Computed properties of PdNi4Zn5 (P4/mmm)

PdNi4Zn5 was modelled from IrNi4Zn5 (P4/mmm) by replacing Ir by Pd.

The geometry is from r2SCAN (our DFT code, 500 eV cutoff) under symmetry constraints. Single-point runs followed with the hybrid HSE06 (our DFT code). Values from PBEsol (our DFT code) follow a separate relaxation.

Computing times, on virtual CPUs of a shared AMD EPYC server
Method | k-points | One run
r2SCAN (our DFT code) | 10×10×2 | 36 s on 1 CPU
PBEsol (our DFT code) | 10×10×2 | 30 s on 1 CPU
LAK (VASP) | 10×10×2 | not given
HSE06 (our DFT code) | 10×10×2 | 51 s on 4 CPUs
HISS (our DFT code) | 10×10×2 | 52 s on 4 CPUs
PBEsol+DMFT (w2dynamics) | 12×12×2 | not given
One run is the wall time to compute the 10-atom cell from scratch, at fixed geometry with those k-points, plus any analysis of its bands, orbitals and charges, which differs between methods. DMFT's k-points and times are for primitive cells, which can have fewer atoms, and one run covers its bands and all the iterations of its loop.

The properties listed below are for a state with no moment on Ni. The resistivity is only the part that phonons cause in a perfect, ordered crystal, by the Boltzmann equation with harmonic phonons and no thermal expansion. In tests, half of 74 compounds measured 1.1 to 2 times r2SCAN's value, or 1.2 to 2.1 times PBEsol's, in part from their defects. A quarter measured more, carbides often several times as much, and a few about a third less than was computed. The mean over directions is the inverse of the mean conductivity, and is near a polycrystal's value. HSE06 tends to make a metal's bands too wide and its moments too large, so a GGA is often nearer to measurement. The density of states is a broadened average over interpolated bands, and can be 20% or more from the value at the Fermi level itself.

The crystal is tetragonal (P4/mmm). Its primitive cell in POSCAR format:
PdNi4Zn5
1.0
2.7639 0 0
0 2.7639 0
0 0 15.7705
Ni Zn Pd
4 5 1
Direct
0 0 0.2102
0 0 0.7898
0 0 0.4036
0 0 0.5964
0.5 0.5 0.5
0.5 0.5 0.1123
0.5 0.5 0.8877
0.5 0.5 0.3067
0.5 0.5 0.6933
0 0 0

At 0 K, r2SCAN finds no imaginary vibration in a supercell of 500 atoms.

Property | r2SCAN | HSE06 | PBEsol
Formation energy (eV/atom) | −0.308 | n/a | −0.320
Volume per atom (Å³) | 12.05 | n/a | 11.93
Resistivity from phonons at 300 K (mean over directions), in μΩ cm | 4.63 | n/a | 4.40
Bulk modulus (GPa) | n/a | n/a | 172
Density of states at E_F (states/eV per atom) | 0.35 | 0.23 | 0.36
Highest phonon at Γ (cm⁻¹) | n/a | n/a | 259

It has no band gap in r2SCAN. It has none in HSE06 or HISS either. Dynamical mean-field theory (PBEsol+DMFT in w2dynamics; U = 8.5 eV and J = 0.93 eV on Ni d) describes the paramagnet at 600 K. Such results depend on U and J. The paramagnet is a Fermi liquid. It has a mass enhancement of 1.2 and no large unscreened d moment.